Computed properties of Mo2RhNi8 (C2/m)

Mo2RhNi8 was built from V2RhNi8 (C2/m) by replacing V by Mo.

Method
r2SCAN: meta-GGA DFT, gave the structure
HSE06: hybrid DFT, at the r2SCAN geometry
PBEsol: plane-wave DFT, relaxed for itself
MACE-MPA-0: machine-learned potential, relaxed for itself

Computing times, on virtual CPUs of a shared AMD EPYC server
Method | k-points | One run
r2SCAN | 9×6×9 | 98 s on 2 CPUs
PBEsol | 9×6×9 | 2.1 min on 1 CPU
r2SCAN (second run) | 9×6×9 | 83 s on 2 CPUs
HSE06 | 9×6×9 | 3.4 min on 16 CPUs
MACE-MPA-0 | n/a | under 1 s on 1 CPU
One run is the wall time to compute the 11-atom cell from scratch, at fixed geometry with those k-points, plus any analysis of its bands, orbitals and charges, which differs between methods.

The properties listed below are for a state with no moment on Ni. HSE06 tends to make a metal's bands too wide and its moments too large, so a GGA is often nearer to measurement. The density of states is a broadened average over interpolated bands, and can be 20% or more from the value at the Fermi level itself.

Structure
The crystal is monoclinic (C2/m). Its primitive cell in POSCAR format:
Mo2RhNi8
1.0
0 3.6051 0
-1.4549 0 5.4298
6.5001 -1.8025 0.0619
Mo Ni Rh
2 8 1
Direct
0.3609 0.8091 0.7217
0.6391 0.1909 0.2783
0.0897 0.4607 0.1793
0.9103 0.5393 0.8207
0.1834 0.9064 0.3669
0.8166 0.0936 0.6331
0.2704 0.3641 0.5408
0.7296 0.6359 0.4592
0.4516 0.2736 0.9031
0.5484 0.7264 0.0969
0 0 0

Stability
At 0 K, PBEsol finds no imaginary vibration at the zone centre.

Properties
Property | r2SCAN | HSE06 | PBEsol | MACE-MPA-0
Formation energy (eV/atom) | −0.019 | n/a | −0.082 | −0.066
Volume per atom (Å³) | 11.60 | n/a | 11.49 | 12.05
Bulk modulus (GPa) | n/a | n/a | n/a | 220
Density of states within 0.4 eV of E_F (states/eV per atom) | 1.01 | 0.61 | 1.06 | n/a
Highest phonon at Γ (cm⁻¹) | n/a | n/a | 274 | 228

It has no band gap in r2SCAN, and the states at the Fermi level are mainly Ni d. It has none in HSE06 either.